Computed properties of Y4Ni6TlInGe8 (I-42m)

This crystal was modelled from Y2Ni3AlGe4 (P-4m2) by replacing Al by Tl, then replacing 50% of the Tl by In in an ordered pattern.

The geometry is from r2SCAN (our DFT code, 500 eV cutoff) under symmetry constraints. Values from the hybrid HSE06 (our DFT code) and PBEsol (our DFT code) follow a separate relaxation.

Computing times, on virtual CPUs of a shared AMD EPYC server
Method | k-points | One run
r2SCAN (our DFT code) | 5×5×5 | 2.9 min on 1 CPU
r2SCAN (GPAW) | 5×5×5 | not given
PBEsol (our DFT code) | 5×5×5 | 1.8 min on 1 CPU
r2SCAN+rVV10 (our DFT code) | 5×5×5 | 56 s on 2 CPUs
HSE06 (our DFT code) | 5×5×5 | 2.5 min on 16 CPUs
HSE12 (our DFT code) | 5×5×5 | 3.3 min on 16 CPUs
One run is the wall time to compute the 20-atom cell from scratch, at fixed geometry with those k-points, plus any analysis of its bands, orbitals and charges, which differs between methods.

The properties listed below are for a state with no moment on Ni. HSE06 tends to make a metal's bands too wide and its moments too large, so a GGA is often nearer to measurement. The density of states is a broadened average over interpolated bands, and can be 20% or more from the value at the Fermi level itself.

Property | Method and value
Formation energy (eV/atom) | r2SCAN gives −0.560, HSE06 gives −0.602, PBEsol gives −0.597
Volume per atom (Å³) | r2SCAN gives 17.26, HSE06 gives 17.18, PBEsol gives 16.92
Bulk modulus (GPa) | PBEsol gives 114
Density of states within 0.4 eV of E_F (states/eV per atom) | r2SCAN gives 0.36, HSE06 gives 0.29, PBEsol gives 0.38

It has no band gap in r2SCAN. It has none in HSE06 or HSE12 either.

At 0 K, PBEsol finds no imaginary vibration at the zone centre.

The crystal is tetragonal (I-42m). Its primitive cell in extended XYZ format, in Å:
20
Lattice="-4.0924 4.0924 0 -4.0924 -4.0924 0 4.0924 0 10.3049" pbc="T T T"
In -2.046 -2.046 0
Tl -2.046 2.046 0
Ni 0 0 0
Ni -4.092 0 0
Ni 0.003 2.046 6.339
Ni -0.003 -2.046 6.339
Ni -6.139 -0.003 3.966
Ni -2.046 0.003 3.966
Ge -2.046 -2.046 5.148
Ge -2.046 2.046 5.157
Ge 0 0 5.152
Ge -4.092 0 5.152
Ge -0.025 2.046 8.625
Ge 0.025 -2.046 8.625
Ge -6.139 0.025 1.68
Ge -2.046 -0.025 1.68
Y -4.099 -2.046 2.781
Y -4.086 2.046 2.781
Y 2.046 0.007 7.524
Y -2.046 -0.007 7.524